Relaxed structures: SrHg3Ga

A uniaxial stress strained SrHg3Ga along [100]. Positive strain is tensile. The atoms and the rest of the lattice relaxed, so that the only stress is the imposed one.

SrHg3Ga (I4mm), relaxed in SG4 (VASP):
{"group": "I4mm", "cell": {"a": 4.642, "c": 11.442}, "sites": [["Ga", "2a", 0, 0, 0.3776], ["Hg", "2a", 0, 0, 0.6035], ["Hg", "4b", 0, 0.5, 0.2579], ["Sr", "2a", 0, 0, 0.9999]]}

SrHg3Ga (I4mm), relaxed in HSEsol (our DFT code):
{"group": "I4mm", "cell": {"a": 4.612, "c": 11.503}, "sites": [["Ga", "2a", 0, 0, 0.3784], ["Hg", "2a", 0, 0, 0.6038], ["Hg", "4b", 0, 0.5, 0.2576], ["Sr", "2a", 0, 0, 0.9994]]}

SrHg3Ga (I4mm), -1.5% uniaxial strain along [100], relaxed in r2SCAN (our DFT code):
{"group": "Imm2", "cell": {"a": 4.649, "b": 4.724, "c": 11.499}, "sites": [["Ga", "2a", 0, 0, 0.3765], ["Hg", "2a", 0, 0, 0.603], ["Hg", "2b", 0, 0.5, 0.2607], ["Hg", "2b", 0, 0.5, 0.756], ["Sr", "2a", 0, 0, 0.0006]]}

SrHg3Ga (I4mm), -1.5% uniaxial strain along [100], relaxed in PBEsol (our DFT code):
{"group": "Imm2", "cell": {"a": 4.578, "b": 4.663, "c": 11.451}, "sites": [["Ga", "2a", 0, 0, 0.378], ["Hg", "2a", 0, 0, 0.6035], ["Hg", "2b", 0, 0.5, 0.2603], ["Hg", "2b", 0, 0.5, 0.7553], ["Sr", "2a", 0, 0, 0.9998]]}

SrHg3Ga (I4mm), -1.5% uniaxial strain along [100], relaxed in HSEsol (our DFT code):
{"group": "Imm2", "cell": {"a": 4.543, "b": 4.616, "c": 11.601}, "sites": [["Ga", "2a", 0, 0, 0.3795], ["Hg", "2a", 0, 0, 0.6033], ["Hg", "2b", 0, 0.5, 0.2591], ["Hg", "2b", 0, 0.5, 0.7562], ["Sr", "2a", 0, 0, 0.9987]]}

SrHg3Ga (I4mm), -1.5% uniaxial strain along [100], relaxed in HSE06 (our DFT code):
{"group": "Imm2", "cell": {"a": 4.613, "b": 4.691, "c": 11.79}, "sites": [["Ga", "2a", 0, 0, 0.3793], ["Hg", "2a", 0, 0, 0.6028], ["Hg", "2b", 0, 0.5, 0.2594], ["Hg", "2b", 0, 0.5, 0.7564], ["Sr", "2a", 0, 0, 0.999]]}

SrHg3Ga (I4mm), -0.75% uniaxial strain along [100], relaxed in r2SCAN (our DFT code):
{"group": "Imm2", "cell": {"a": 4.684, "b": 4.722, "c": 11.453}, "sites": [["Ga", "2a", 0, 0, 0.3759], ["Hg", "2a", 0, 0, 0.6032], ["Hg", "2b", 0, 0.5, 0.2596], ["Hg", "2b", 0, 0.5, 0.7572], ["Sr", "2a", 0, 0, 0.0008]]}

SrHg3Ga (I4mm), -0.75% uniaxial strain along [100], relaxed in PBEsol (our DFT code):
{"group": "Imm2", "cell": {"a": 4.613, "b": 4.654, "c": 11.416}, "sites": [["Ga", "2a", 0, 0, 0.3776], ["Hg", "2a", 0, 0, 0.6037], ["Hg", "2b", 0, 0.5, 0.259], ["Hg", "2b", 0, 0.5, 0.7566], ["Sr", "2a", 0, 0, 0]]}

SrHg3Ga (I4mm), -0.75% uniaxial strain along [100], relaxed in HSEsol (our DFT code):
{"group": "Imm2", "cell": {"a": 4.577, "b": 4.614, "c": 11.547}, "sites": [["Ga", "2a", 0, 0, 0.379], ["Hg", "2a", 0, 0, 0.6036], ["Hg", "2b", 0, 0.5, 0.2583], ["Hg", "2b", 0, 0.5, 0.757], ["Sr", "2a", 0, 0, 0.999]]}

SrHg3Ga (I4mm), -0.75% uniaxial strain along [100], relaxed in HSE06 (our DFT code):
{"group": "Imm2", "cell": {"a": 4.648, "b": 4.687, "c": 11.753}, "sites": [["Ga", "2a", 0, 0, 0.3788], ["Hg", "2a", 0, 0, 0.6029], ["Hg", "2b", 0, 0.5, 0.2586], ["Hg", "2b", 0, 0.5, 0.7572], ["Sr", "2a", 0, 0, 0.9992]]}

SrHg3Ga (I4mm), +0.75% uniaxial strain along [100], relaxed in r2SCAN (our DFT code):
{"group": "Imm2", "cell": {"a": 4.722, "b": 4.755, "c": 11.36}, "sites": [["Ga", "2a", 0, 0, 0.6254], ["Hg", "2a", 0, 0, 0.3963], ["Hg", "2b", 0, 0.5, 0.2424], ["Hg", "2b", 0, 0.5, 0.7404], ["Sr", "2a", 0, 0, 0.9986]]}

SrHg3Ga (I4mm), +0.75% uniaxial strain along [100], relaxed in PBEsol (our DFT code):
{"group": "Imm2", "cell": {"a": 4.643, "b": 4.682, "c": 11.342}, "sites": [["Ga", "2a", 0, 0, 0.6234], ["Hg", "2a", 0, 0, 0.3959], ["Hg", "2b", 0, 0.5, 0.2433], ["Hg", "2b", 0, 0.5, 0.741], ["Sr", "2a", 0, 0, 0.9996]]}

SrHg3Ga (I4mm), +0.75% uniaxial strain along [100], relaxed in HSEsol (our DFT code):
{"group": "Imm2", "cell": {"a": 4.611, "b": 4.646, "c": 11.457}, "sites": [["Ga", "2a", 0, 0, 0.622], ["Hg", "2a", 0, 0, 0.3958], ["Hg", "2b", 0, 0.5, 0.2431], ["Hg", "2b", 0, 0.5, 0.7418], ["Sr", "2a", 0, 0, 0.0004]]}

SrHg3Ga (I4mm), +0.75% uniaxial strain along [100], relaxed in HSE06 (our DFT code):
{"group": "Imm2", "cell": {"a": 4.68, "b": 4.718, "c": 11.681}, "sites": [["Ga", "2a", 0, 0, 0.622], ["Hg", "2a", 0, 0, 0.3966], ["Hg", "2b", 0, 0.5, 0.2428], ["Hg", "2b", 0, 0.5, 0.7415], ["Sr", "2a", 0, 0, 0.0002]]}

SrHg3Ga (I4mm), +1.5% uniaxial strain along [100], relaxed in r2SCAN (our DFT code):
{"group": "Imm2", "cell": {"a": 4.723, "b": 4.79, "c": 11.311}, "sites": [["Ga", "2a", 0, 0, 0.6261], ["Hg", "2a", 0, 0, 0.3961], ["Hg", "2b", 0, 0.5, 0.2433], ["Hg", "2b", 0, 0.5, 0.7394], ["Sr", "2a", 0, 0, 0.9984]]}

SrHg3Ga (I4mm), +1.5% uniaxial strain along [100], relaxed in PBEsol (our DFT code):
{"group": "Imm2", "cell": {"a": 4.635, "b": 4.717, "c": 11.314}, "sites": [["Ga", "2a", 0, 0, 0.6238], ["Hg", "2a", 0, 0, 0.3957], ["Hg", "2b", 0, 0.5, 0.2446], ["Hg", "2b", 0, 0.5, 0.7397], ["Sr", "2a", 0, 0, 0.9995]]}

SrHg3Ga (I4mm), +1.5% uniaxial strain along [100], relaxed in SG4 (VASP):
{"group": "Imm2", "cell": {"a": 4.629, "b": 4.712, "c": 11.374}, "sites": [["Ga", "2a", 0, 0, 0.6233], ["Hg", "2a", 0, 0, 0.3961], ["Hg", "2b", 0, 0.5, 0.2444], ["Hg", "2b", 0, 0.5, 0.7398], ["Sr", "2a", 0, 0, 0.9996]]}

SrHg3Ga (I4mm), +1.5% uniaxial strain along [100], relaxed in HSEsol (our DFT code):
{"group": "Imm2", "cell": {"a": 4.61, "b": 4.681, "c": 11.406}, "sites": [["Ga", "2a", 0, 0, 0.6226], ["Hg", "2a", 0, 0, 0.3955], ["Hg", "2b", 0, 0.5, 0.2438], ["Hg", "2b", 0, 0.5, 0.741], ["Sr", "2a", 0, 0, 0.0002]]}

SrHg3Ga (I4mm), +1.5% uniaxial strain along [100], relaxed in HSE06 (our DFT code):
{"group": "Imm2", "cell": {"a": 4.68, "b": 4.753, "c": 11.632}, "sites": [["Ga", "2a", 0, 0, 0.6226], ["Hg", "2a", 0, 0, 0.3964], ["Hg", "2b", 0, 0.5, 0.2435], ["Hg", "2b", 0, 0.5, 0.7408], ["Sr", "2a", 0, 0, 0.9999]]}

SrHg3Ga (I4mm), +1.5% uniaxial strain along [100], other dimensions held, relaxed in r2SCAN (our DFT code):
{"group": "Imm2", "cell": {"a": 4.72, "b": 4.79, "c": 11.408}, "sites": [["Ga", "2a", 0, 0, 0.6256], ["Hg", "2a", 0, 0, 0.3963], ["Hg", "2b", 0, 0.5, 0.2435], ["Hg", "2b", 0, 0.5, 0.7393], ["Sr", "2a", 0, 0, 0.9986]]}

SrHg3Ga (I4mm), +1.5% uniaxial strain along [100], other dimensions held, relaxed in PBEsol (our DFT code):
{"group": "Imm2", "cell": {"a": 4.648, "b": 4.717, "c": 11.38}, "sites": [["Ga", "2a", 0, 0, 0.6237], ["Hg", "2a", 0, 0, 0.3958], ["Hg", "2b", 0, 0.5, 0.2442], ["Hg", "2b", 0, 0.5, 0.7401], ["Sr", "2a", 0, 0, 0.9995]]}

SrHg3Ga (I4mm), +1.5% uniaxial strain along [100], other dimensions held, relaxed in HSEsol (our DFT code):
{"group": "Imm2", "cell": {"a": 4.612, "b": 4.681, "c": 11.501}, "sites": [["Ga", "2a", 0, 0, 0.6222], ["Hg", "2a", 0, 0, 0.3958], ["Hg", "2b", 0, 0.5, 0.2437], ["Hg", "2b", 0, 0.5, 0.7412], ["Sr", "2a", 0, 0, 0.0003]]}

SrHg3Ga (I4mm), +1.5% uniaxial strain along [100], other dimensions held, relaxed in HSE06 (our DFT code):
{"group": "Imm2", "cell": {"a": 4.683, "b": 4.753, "c": 11.718}, "sites": [["Ga", "2a", 0, 0, 0.6222], ["Hg", "2a", 0, 0, 0.3965], ["Hg", "2b", 0, 0.5, 0.2434], ["Hg", "2b", 0, 0.5, 0.741], ["Sr", "2a", 0, 0, 0.0001]]}
